Relaxed structures: Tl2As2SnS6

In Tl2As2SnS6, every Tl atom was replaced by K or Ag. Each began in the structure of Tl2As2SnS6, and the atoms and the lattice relaxed within its symmetry.

Tl2As2SnS6 (P-3), relaxed in LDA (GPAW):
{"group": "P-3", "cell": {"a": 6.58, "c": 6.971}, "sites": [["As", "2d", "1/3", "2/3", 0.0664], ["S", "6g", 0.1012, 0.3351, 0.233], ["Sn", "1a", 0, 0, 0], ["Tl", "2d", "1/3", "2/3", 0.6043]]}

Tl2As2SnS6 (P-3), relaxed in rev-vdW-DF2 (CP2K):
{"group": "P-3", "cell": {"a": 6.761, "c": 7.274}, "sites": [["As", "2d", "1/3", "2/3", 0.0685], ["S", "6g", 0.1075, 0.3363, 0.2306], ["Sn", "1a", 0, 0, 0], ["Tl", "2d", "1/3", "2/3", 0.6096]]}

Ag2As2SnS6 (P-3), relaxed in LDA (GPAW) (doubtful: it relaxed to a cell whose proportions differ from the given one's by over 8%):
{"group": "P-3", "cell": {"a": 6.322, "c": 6.518}, "sites": [["Ag", "2d", "1/3", "2/3", 0.7164], ["As", "2d", "1/3", "2/3", 0.1195], ["S", "6g", 0.0496, 0.3219, 0.277], ["Sn", "1a", 0, 0, 0]]}

Ag2As2SnS6 (P-3), relaxed in rev-vdW-DF2 (CP2K) (doubtful: it relaxed to a cell whose proportions differ from the given one's by over 8%):
{"group": "P-3", "cell": {"a": 6.524, "c": 6.557}, "sites": [["Ag", "2d", "1/3", "2/3", 0.6747], ["As", "2d", "1/3", "2/3", 0.1025], ["S", "6g", 0.0586, 0.331, 0.2735], ["Sn", "1a", 0, 0, 0]]}
